Computed properties of Ca2Pb4Te3Se3 (Pmmn)

Ca2Pb4Te3Se3 was modelled from CaSn2Te3 (Immm) by replacing Sn by Pb, then making a 2 + 2 superlattice of Te and Se (010) planes.

We optimised the atoms and lattice with plane-wave HSE06 in VASP, keeping the symmetry. For comparison we relaxed it with r2SCAN (VASP), the machine-learned potential SevenNet-0 and PBEsol (VASP).

Computing times, on virtual CPUs of a shared Intel Xeon server
Method | k-points | One run
HSE06 (VASP) | 3×1×1 | 7.3 min on 6 CPUs
PBEsol (VASP) | 5×2×2 | 4.9 min on 6 CPUs
r2SCAN (VASP) | 5×2×2 | 4.4 min on 12 CPUs
SevenNet-0 | n/a | under 1 s on 1 CPU
One run is the wall time to compute the 24-atom cell from scratch, at fixed geometry with those k-points, plus any analysis of its bands, orbitals and charges, which differs between methods. Semilocal runs correct the energies, forces and stresses of HSE06 (VASP) for a coarse k-mesh, and a single run's time leaves them out.

Spin-orbit coupling is left out of the properties listed below, though the crystal holds Pb and Te. The HSE06 k-mesh is coarse, which can put its gap about 0.1 eV off.

The crystal is orthorhombic, Pmmn (No. 59, origin choice 1), with a = 4.455 Å, b = 13.413 Å, c = 12.594 Å. Its sites are Ca 2a (0, 0, 0.6162), 2a (0, 0, 0.1384); Pb 4e (0, 0.3321, 0.6182), 4e (0, 0.3330, 0.1345); Se 2a (0, 0, 0.3792), 4e (0, 0.3392, 0.3780); Te 2a (0, 0, 0.8730), 4e (0, 0.3376, 0.8745).

Property | Method and value
Band gap (eV) | HSE06 gives 1.38, r2SCAN gives 1.18, PBEsol gives 0.76
Formation energy (eV/atom) | HSE06 gives −0.999, r2SCAN gives −1.065, SevenNet-0 gives −0.925, PBEsol gives −0.880
Volume per atom (Å³) | HSE06 gives 31.36, r2SCAN gives 31.56, SevenNet-0 gives 31.86, PBEsol gives 30.35
Bulk modulus (GPa) | SevenNet-0 gives 40
Harmonic-mean hole mass (m_e) | r2SCAN gives 0.21, PBEsol gives 0.17

At 0 K, SevenNet-0 finds no imaginary vibration in a supercell of 48 atoms.